Relaxed structures: HfZr3Zn8

One point defect at a time was put into HfZr3Zn8: Zn vacancy (site 1 of 4); Zr-on-Zn antisite (site 1 of 4); Zr vacancy (next to 1 Hf, 12 Zn and 3 Zr). The perfect cell has 36 atoms. Its lattice was held, and the atoms relaxed.

HfZr3Zn8 (P3m1), relaxed in r2SCAN:
{"group": "P3m1", "cell": {"a": 5.213, "c": 8.352}, "sites": [["Hf", "1a", 0, 0, 0.0012], ["Zn", "1c", "2/3", "1/3", 0.0665], ["Zn", "1c", "2/3", "1/3", 0.5662], ["Zn", "3d", 0.0112, 0.5056, 0.8173], ["Zn", "3d", 0.3226, 0.1613, 0.3153], ["Zr", "1a", 0, 0, 0.6305], ["Zr", "1b", "1/3", "2/3", 0.1341], ["Zr", "1b", "1/3", "2/3", 0.4994]]}

HfZr3Zn8 (P3m1), relaxed in r2SCAN+SOC:
{"group": "P3m1", "cell": {"a": 5.211, "c": 8.351}, "sites": [["Hf", "1a", 0, 0, 0.9989], ["Zn", "1c", "2/3", "1/3", 0.4337], ["Zn", "1c", "2/3", "1/3", 0.9335], ["Zn", "3d", 0.0112, 0.5056, 0.1827], ["Zn", "3d", 0.3226, 0.1613, 0.6848], ["Zr", "1a", 0, 0, 0.3694], ["Zr", "1b", "1/3", "2/3", 0.5006], ["Zr", "1b", "1/3", "2/3", 0.866]]}

A neutral Zn vacancy (site 1 of 4) in HfZr3Zn8 (P3m1), 36-atom cell, relaxed in r2SCAN:
{"group": "P31m", "cell": {"a": 9.029, "c": 8.352}, "sites": [["Hf", "3c", 0, 0.668, 0.9933], ["Zn", "1a", 0, 0, 0.0665], ["Zn", "2b", "1/3", "2/3", 0.0665], ["Zn", "2b", "1/3", "2/3", 0.5666], ["Zn", "3c", 0, 0.1684, 0.814], ["Zn", "3c", 0, 0.8318, 0.3183], ["Zn", "6d", 0.1603, 0.4927, 0.8179], ["Zn", "6d", 0.1608, 0.6679, 0.3147], ["Zr", "3c", 0, 0.331, 0.1419], ["Zr", "3c", 0, 0.3408, 0.4999], ["Zr", "3c", 0, 0.6637, 0.6298]]}

A neutral Zn vacancy (site 1 of 4) in HfZr3Zn8 (P3m1), 36-atom cell, relaxed in PBEsol:
{"group": "P31m", "cell": {"a": 8.977, "c": 8.244}, "sites": [["Hf", "3c", 0, 0.6684, 0.9935], ["Zn", "1a", 0, 0, 0.0664], ["Zn", "2b", "1/3", "2/3", 0.0665], ["Zn", "2b", "1/3", "2/3", 0.5666], ["Zn", "3c", 0, 0.1676, 0.8112], ["Zn", "3c", 0, 0.8325, 0.3211], ["Zn", "6d", 0.1606, 0.4923, 0.8182], ["Zn", "6d", 0.1609, 0.6683, 0.3144], ["Zr", "3c", 0, 0.3309, 0.1411], ["Zr", "3c", 0, 0.3412, 0.5003], ["Zr", "3c", 0, 0.662, 0.6303]]}

A neutral Zn vacancy (site 1 of 4) in HfZr3Zn8 (P3m1), 36-atom cell, relaxed in r2SCAN+SOC:
{"group": "P31m", "cell": {"a": 9.026, "c": 8.351}, "sites": [["Hf", "3c", 0, 0.3324, 0.0063], ["Zn", "1a", 0, 0, 0.9336], ["Zn", "2b", "1/3", "2/3", 0.4334], ["Zn", "2b", "1/3", "2/3", 0.9336], ["Zn", "3c", 0, 0.1683, 0.6819], ["Zn", "3c", 0, 0.8315, 0.1858], ["Zn", "6d", 0.1603, 0.6676, 0.1821], ["Zn", "6d", 0.1608, 0.4929, 0.6853], ["Zr", "3c", 0, 0.3354, 0.3702], ["Zr", "3c", 0, 0.6586, 0.5], ["Zr", "3c", 0, 0.6691, 0.8583]]}

A neutral Zr-on-Zn antisite (site 1 of 4) in HfZr3Zn8 (P3m1), 36-atom cell, relaxed in r2SCAN:
{"group": "P31m", "cell": {"a": 9.029, "c": 8.352}, "sites": [["Hf", "3c", 0, 0.6686, 0.9937], ["Zn", "1a", 0, 0, 0.0659], ["Zn", "2b", "1/3", "2/3", 0.0667], ["Zn", "2b", "1/3", "2/3", 0.5672], ["Zn", "3c", 0, 0.1775, 0.8292], ["Zn", "3c", 0, 0.8209, 0.3016], ["Zn", "6d", 0.1626, 0.4969, 0.8198], ["Zn", "6d", 0.1626, 0.6648, 0.3137], ["Zr", "1a", 0, 0, 0.5637], ["Zr", "3c", 0, 0.3304, 0.14], ["Zr", "3c", 0, 0.3384, 0.506], ["Zr", "3c", 0, 0.6613, 0.6254]]}

A neutral Zr-on-Zn antisite (site 1 of 4) in HfZr3Zn8 (P3m1), 36-atom cell, relaxed in PBEsol:
{"group": "P31m", "cell": {"a": 8.977, "c": 8.244}, "sites": [["Hf", "3c", 0, 0.6681, 0.9934], ["Zn", "1a", 0, 0, 0.0661], ["Zn", "2b", "1/3", "2/3", 0.0667], ["Zn", "2b", "1/3", "2/3", 0.5671], ["Zn", "3c", 0, 0.1774, 0.8295], ["Zn", "3c", 0, 0.8211, 0.3016], ["Zn", "6d", 0.1624, 0.4967, 0.8193], ["Zn", "6d", 0.1625, 0.6649, 0.314], ["Zr", "1a", 0, 0, 0.5642], ["Zr", "3c", 0, 0.3311, 0.14], ["Zr", "3c", 0, 0.3376, 0.5055], ["Zr", "3c", 0, 0.6623, 0.6261]]}

A neutral Zr-on-Zn antisite (site 1 of 4) in HfZr3Zn8 (P3m1), 36-atom cell, relaxed in r2SCAN+SOC:
{"group": "P31m", "cell": {"a": 9.026, "c": 8.351}, "sites": [["Hf", "3c", 0, 0.3315, 0.0063], ["Zn", "1a", 0, 0, 0.9341], ["Zn", "2b", "1/3", "2/3", 0.4327], ["Zn", "2b", "1/3", "2/3", 0.9333], ["Zn", "3c", 0, 0.1791, 0.6985], ["Zn", "3c", 0, 0.8226, 0.1708], ["Zn", "6d", 0.1626, 0.6657, 0.1802], ["Zn", "6d", 0.1626, 0.4979, 0.6863], ["Zr", "1a", 0, 0, 0.4364], ["Zr", "3c", 0, 0.3387, 0.3748], ["Zr", "3c", 0, 0.6617, 0.4938], ["Zr", "3c", 0, 0.6696, 0.86]]}

A neutral Zr vacancy (next to 1 Hf, 12 Zn and 3 Zr) in HfZr3Zn8 (P3m1), 36-atom cell, relaxed in r2SCAN:
{"group": "P31m", "cell": {"a": 9.029, "c": 8.352}, "sites": [["Hf", "1a", 0, 0, 0.9712], ["Hf", "2b", "1/3", "2/3", 0.0001], ["Zn", "3c", 0, 0.1608, 0.3075], ["Zn", "3c", 0, 0.3383, 0.0649], ["Zn", "3c", 0, 0.3459, 0.5667], ["Zn", "3c", 0, 0.5095, 0.8173], ["Zn", "6d", 0.1675, 0.8292, 0.8202], ["Zn", "6d", 0.1698, 0.5054, 0.3157], ["Zr", "2b", "1/3", "2/3", 0.6217], ["Zr", "3c", 0, 0.6732, 0.136], ["Zr", "3c", 0, 0.6952, 0.5156]]}

A neutral Zr vacancy (next to 1 Hf, 12 Zn and 3 Zr) in HfZr3Zn8 (P3m1), 36-atom cell, relaxed in PBEsol:
{"group": "P31m", "cell": {"a": 8.977, "c": 8.244}, "sites": [["Hf", "1a", 0, 0, 0.9769], ["Hf", "2b", "1/3", "2/3", 0.9991], ["Zn", "3c", 0, 0.1613, 0.3086], ["Zn", "3c", 0, 0.3382, 0.065], ["Zn", "3c", 0, 0.3434, 0.5663], ["Zn", "3c", 0, 0.509, 0.8168], ["Zn", "6d", 0.1661, 0.8294, 0.8195], ["Zn", "6d", 0.17, 0.5058, 0.316], ["Zr", "2b", "1/3", "2/3", 0.6235], ["Zr", "3c", 0, 0.6717, 0.1365], ["Zr", "3c", 0, 0.6912, 0.5129]]}

A neutral Zr vacancy (next to 1 Hf, 12 Zn and 3 Zr) in HfZr3Zn8 (P3m1), 36-atom cell, relaxed in r2SCAN+SOC:
{"group": "P31m", "cell": {"a": 9.026, "c": 8.351}, "sites": [["Hf", "1a", 0, 0, 0.0289], ["Hf", "2b", "1/3", "2/3", 0.0002], ["Zn", "3c", 0, 0.4906, 0.1827], ["Zn", "3c", 0, 0.6542, 0.4333], ["Zn", "3c", 0, 0.6618, 0.9351], ["Zn", "3c", 0, 0.8392, 0.6925], ["Zn", "6d", 0.1675, 0.3383, 0.1798], ["Zn", "6d", 0.1698, 0.6645, 0.6843], ["Zr", "2b", "1/3", "2/3", 0.3783], ["Zr", "3c", 0, 0.3045, 0.4843], ["Zr", "3c", 0, 0.327, 0.864]]}
